Crystal record: Rb2LiRhH6 (P-3m1)

The starting structure is a calculated one, made by putting other elements into a structure from the Materials Project or the Crystallography Open Database and relaxing it with the learned potential PET-OMat.

Structure relaxed by HSE06 in our DFT code. Also run on that structure: TM (VASP). Relaxed separately: r2SCAN (our DFT code) and the machine-learned potential PET-OMat-S.

Computing times, on virtual CPUs of a shared AMD EPYC server
Method | k-points | One run
HSE06 (our DFT code) | 5×5×6 | 39 s on 2 CPUs
HSE06 (VASP) | 3×3×3 | not given
r2SCAN (our DFT code) | 5×5×6 | 25 s on 1 CPU
TM (VASP) | 5×5×6 | not given
r2SCAN+D3(BJ) (our DFT code) | 5×5×6 | 8.6 s on 1 CPU
HISS (our DFT code) | 3×3×3 | 32 s on 1 CPU
PET-OMat-S | n/a | under 1 s on 1 CPU
One run is the wall time to compute the 10-atom cell from scratch, at fixed geometry with those k-points, plus any analysis of its bands, orbitals and charges, which differs between methods. Semilocal runs correct the energies, forces and stresses of HSE06 (VASP) and HISS (our DFT code) for a coarse k-mesh, and a single run's time leaves them out.

TM is Tao and Mo's meta-GGA, which comes from an expansion of the density matrix. TM typically makes a semiconductor's gap 1.0 eV too narrow.

data_Rb2LiRhH6
_symmetry_space_group_name_H-M 'P-3m1'
_symmetry_Int_Tables_number 164
_cell_length_a 5.993
_cell_length_b 5.993
_cell_length_c 4.918
_cell_angle_alpha 90
_cell_angle_beta 90
_cell_angle_gamma 120
loop_
_atom_site_label
_atom_site_fract_x
_atom_site_fract_y
_atom_site_fract_z
H1 0.1303 0.2607 0.3016
Li1 0 0 0
Rb1 0.6667 0.3333 0.2678
Rh1 0 0 0.5

Property | Method and value
Band gap (eV) | HSE06 gives 4.65, r2SCAN gives 3.62, TM gives 3.22
Formation energy (eV/atom) | HSE06 gives −0.480, r2SCAN gives −0.473, PET-OMat-S gives −0.403
Volume per atom (Å³) | HSE06 gives 15.30, r2SCAN gives 15.08, PET-OMat-S gives 15.73
Bulk modulus (GPa) | PET-OMat-S gives 14
Harmonic-mean electron mass (m_e) | r2SCAN gives 1.061, TM gives 1.027
Shear modulus (GPa) | PET-OMat-S gives 9
Highest TO phonon at Γ (cm⁻¹) | PET-OMat-S gives 1789

In HSE06 the gap is direct. Local-orbital LDA in the program SIESTA disagrees on the formation energy, giving −0.604 eV/atom.

At 0 K, PBEsol in our DFT code finds no imaginary vibration at the zone centre.